Relaxed structures: Y2Pt3ZnGa4

One point defect at a time was put into Y2Pt3ZnGa4: Ga vacancy (site 3 of 3); Y vacancy; Zn-on-Y antisite. The perfect cell has 30 atoms. Its lattice was held, and the atoms relaxed.

Y2Pt3ZnGa4 (P-4m2), relaxed in r2SCAN:
{"group": "P-4m2", "cell": {"a": 4.139, "c": 10.688}, "sites": [["Ga", "1c", 0.5, 0.5, 0.5], ["Ga", "1d", 0, 0, 0.5], ["Ga", "2g", 0, 0.5, 0.1356], ["Pt", "1a", 0, 0, 0], ["Pt", "2g", 0, 0.5, 0.3641], ["Y", "2g", 0, 0.5, 0.7469], ["Zn", "1b", 0.5, 0.5, 0]]}

Y2Pt3ZnGa4 (P-4m2), relaxed in PBEsol:
{"group": "P-4m2", "cell": {"a": 4.095, "c": 10.733}, "sites": [["Ga", "1c", 0.5, 0.5, 0.5], ["Ga", "1d", 0, 0, 0.5], ["Ga", "2g", 0, 0.5, 0.136], ["Pt", "1a", 0, 0, 0], ["Pt", "2g", 0, 0.5, 0.3627], ["Y", "2g", 0, 0.5, 0.7465], ["Zn", "1b", 0.5, 0.5, 0]]}

A neutral Ga vacancy (site 3 of 3) in Y2Pt3ZnGa4 (P-4m2), 30-atom cell, relaxed in r2SCAN:
29
Lattice="4.1394 4.1394 0 -8.2788 4.1394 0 0 0 10.6877" pbc="T T T"
Pt -4.139 4.139 0.034
Pt -0.118 4.259 0.055
Pt -4.021 8.16 0.055
Ga 2.07 4.139 1.24
Ga -2.146 4.049 1.477
Ga -6.133 4.23 1.477
Y 0 2.07 2.684
Y -4.095 6.238 2.806
Y -0.045 6.18 2.806
Pt 2.07 4.139 3.753
Pt -2.016 4.052 3.946
Pt -6.263 4.227 3.946
Ga -2.07 6.209 5.336
Ga -0.052 0.13 5.431
Ga 0.052 4.01 5.431
Ga -4.139 4.139 5.365
Ga -1.931 2.011 5.46
Ga 1.931 2.128 5.46
Pt 0.032 6.162 6.773
Pt -4.172 6.256 6.773
Pt 0 2.07 7.394
Y -6.2 4.058 7.934
Y -2.079 4.22 7.934
Y 2.07 4.139 7.985
Ga -3.93 2.114 9.28
Ga -4.348 6.165 9.28
Zn -1.309 2.037 10.146
Zn 1.309 2.102 10.146
Zn -2.07 6.209 10.673

A neutral Ga vacancy (site 3 of 3) in Y2Pt3ZnGa4 (P-4m2), 30-atom cell, relaxed in PBEsol:
29
Lattice="4.0947 4.0947 0 -8.1894 4.0947 0 0 0 10.733" pbc="T T T"
Pt -4.095 4.095 0.021
Pt -0.115 4.22 0.055
Pt -3.98 8.064 0.055
Ga 2.047 4.095 1.268
Ga -2.126 3.969 1.478
Ga -6.064 4.221 1.478
Y 0 2.047 2.7
Y -0.057 6.107 2.816
Y -4.038 6.177 2.816
Pt 2.047 4.095 3.779
Pt -1.999 4.005 3.941
Pt -6.19 4.184 3.941
Ga -4.095 4.095 5.388
Ga -2.047 6.142 5.354
Ga -0.042 0.128 5.459
Ga -1.912 1.994 5.49
Ga 1.912 2.101 5.49
Ga 0.042 3.966 5.459
Pt 0.028 6.097 6.818
Pt -4.123 6.187 6.818
Pt 0 2.047 7.443
Y -6.134 4.008 7.973
Y 2.047 4.095 8.008
Y -2.056 4.182 7.973
Ga -3.878 2.09 9.31
Ga -4.312 6.1 9.31
Zn -1.309 2.009 10.179
Zn 1.309 2.086 10.179
Zn -2.047 6.142 10.723

A neutral Y vacancy in Y2Pt3ZnGa4 (P-4m2), 30-atom cell, relaxed in r2SCAN:
29
Lattice="4.1394 4.1394 0 -8.2788 4.1394 0 0 0 10.6877" pbc="T T T"
Zn -2.059 2.011 0.005
Zn 2.059 2.128 0.005
Pt -4.139 4.139 0.001
Ga -2.013 4.099 1.424
Ga -6.266 4.18 1.424
Ga 2.07 4.139 1.569
Y -4.136 6.209 2.69
Y -0.003 6.209 2.69
Pt -6.155 4.073 3.862
Pt -2.124 4.206 3.862
Pt 2.07 4.139 3.999
Ga -2.052 2.13 5.292
Ga -0.051 4.127 5.301
Ga -8.228 4.152 5.301
Ga -6.227 6.149 5.292
Ga -4.139 4.139 5.368
Ga -2.07 6.209 5.382
Pt -4.126 2.066 6.805
Pt 0 2.07 6.788
Pt -4.153 6.213 6.805
Y 2.07 4.139 7.931
Y -6.221 4.14 8.017
Y -2.058 4.139 8.017
Ga -4.139 2.081 9.249
Ga 0 2.07 9.245
Ga -4.14 6.198 9.249
Pt 4.08 4.126 10.679
Pt 0.06 4.153 10.679
Zn -2.07 6.209 10.682

A neutral Y vacancy in Y2Pt3ZnGa4 (P-4m2), 30-atom cell, relaxed in PBEsol:
29
Lattice="4.0947 4.0947 0 -8.1894 4.0947 0 0 0 10.733" pbc="T T T"
Pt -4.095 4.095 0.019
Zn -2.047 6.142 0.006
Ga -1.981 4.048 1.446
Ga -6.208 4.142 1.446
Ga 2.047 4.095 1.565
Y -4.099 2.05 2.709
Y -4.09 6.139 2.709
Pt -6.091 4.034 3.874
Pt -2.098 4.156 3.874
Pt 2.047 4.095 3.986
Ga -2.029 2.098 5.317
Ga -8.147 4.107 5.326
Ga -0.043 4.083 5.326
Ga -6.16 6.092 5.317
Ga -4.095 4.095 5.393
Ga -2.047 6.142 5.406
Pt -4.077 2.04 6.846
Pt 0 2.047 6.835
Pt -4.113 6.15 6.846
Y -6.157 4.096 8.04
Y -2.033 4.093 8.04
Y 2.047 4.095 7.973
Ga 0 2.047 9.282
Ga -4.103 2.071 9.278
Ga -4.087 6.118 9.278
Zn -2.046 1.999 10.725
Zn 2.046 2.095 10.725
Pt 0.056 4.117 10.716
Pt 4.038 4.073 10.716

A neutral Zn-on-Y antisite in Y2Pt3ZnGa4 (P-4m2), 30-atom cell, relaxed in r2SCAN:
30
Lattice="4.1394 4.1394 0 -8.2788 4.1394 0 0 0 10.6877" pbc="T T T"
Pt -4.139 4.139 0.005
Ga -6.239 4.146 1.437
Ga -2.039 4.133 1.437
Ga 2.07 4.139 1.407
Y -4.134 2.069 2.685
Y -4.145 6.21 2.685
Zn 0 2.07 3.303
Pt -1.937 4.008 3.867
Pt 2.07 4.139 3.862
Pt -6.342 4.271 3.867
Ga -4.139 4.139 5.171
Ga -2.07 6.209 5.174
Ga -2.072 2.028 5.405
Ga 2.072 2.112 5.405
Ga 0.045 4.147 5.407
Ga 4.094 4.132 5.407
Pt -4.208 2.144 6.736
Pt -4.071 6.135 6.736
Pt 0 2.07 6.87
Y -2.051 4.122 7.955
Y 2.07 4.139 8.013
Y -6.228 4.157 7.955
Ga -4.183 2.125 9.176
Ga -4.095 6.154 9.176
Ga 0 2.07 9.319
Zn -2.137 2.094 10.636
Pt -0.002 4.216 10.636
Zn -6.142 6.185 10.636
Pt -4.138 8.202 10.636
Zn -2.07 6.209 10.686

A neutral Zn-on-Y antisite in Y2Pt3ZnGa4 (P-4m2), 30-atom cell, relaxed in PBEsol:
30
Lattice="4.0947 4.0947 0 -8.1894 4.0947 0 0 0 10.733" pbc="T T T"
Pt -4.095 4.095 0.011
Zn -2.047 6.142 0.005
Ga -6.192 4.121 1.431
Ga -1.997 4.068 1.431
Ga 2.047 4.095 1.47
Y -4.097 2.055 2.691
Y -4.093 6.135 2.691
Zn 0 2.047 3.278
Pt -1.904 3.948 3.853
Pt 2.047 4.095 3.913
Pt -6.285 4.242 3.853
Ga -4.095 4.095 5.162
Ga -2.047 6.142 5.159
Ga -2.063 2.021 5.447
Ga 2.063 2.074 5.447
Ga 0.028 4.114 5.444
Ga 4.067 4.075 5.444
Pt -4.197 2.151 6.78
Pt -3.992 6.039 6.78
Pt 0 2.047 6.908
Y -6.172 4.121 8.013
Y -2.018 4.069 8.013
Y 2.047 4.095 8.019
Ga -4.136 2.103 9.212
Ga -4.053 6.087 9.212
Ga 0 2.047 9.346
Zn -2.108 2.036 10.678
Pt 0.027 4.168 10.681
Zn -6.081 6.154 10.678
Pt -4.122 8.116 10.681
